Relaxed structures: CrPt6Bi

In CrPt6Bi, every Bi atom was replaced by P, Mn or As. Each began in the structure of CrPt6Bi, and the atoms and the lattice relaxed within its symmetry.

CrPt6Bi (P4/mmm), spin-polarized, relaxed in LDA (GPAW):
{"group": "P4/mmm", "cell": {"a": 3.931, "c": 8.038}, "sites": [["Bi", "1b", 0, 0, 0.5], ["Cr", "1a", 0, 0, 0], ["Pt", "1c", 0.5, 0.5, 0], ["Pt", "1d", 0.5, 0.5, 0.5], ["Pt", "4i", 0, 0.5, 0.2295]]}

CrPt6Mn (P4/mmm), spin-polarized, relaxed in PBEsol (VASP):
{"group": "P4/mmm", "cell": {"a": 3.868, "c": 7.718}, "sites": [["Cr", "1a", 0, 0, 0], ["Mn", "1b", 0, 0, 0.5], ["Pt", "1c", 0.5, 0.5, 0], ["Pt", "1d", 0.5, 0.5, 0.5], ["Pt", "4i", 0, 0.5, 0.2476]]}

CrPt6As (P4/mmm), spin-polarized, unstable to distortion according to a learned potential, relaxed in LDA (GPAW):
{"group": "P4/mmm", "cell": {"a": 3.854, "c": 7.867}, "sites": [["As", "1b", 0, 0, 0.5], ["Cr", "1a", 0, 0, 0], ["Pt", "1c", 0.5, 0.5, 0], ["Pt", "1d", 0.5, 0.5, 0.5], ["Pt", "4i", 0, 0.5, 0.2405]]}
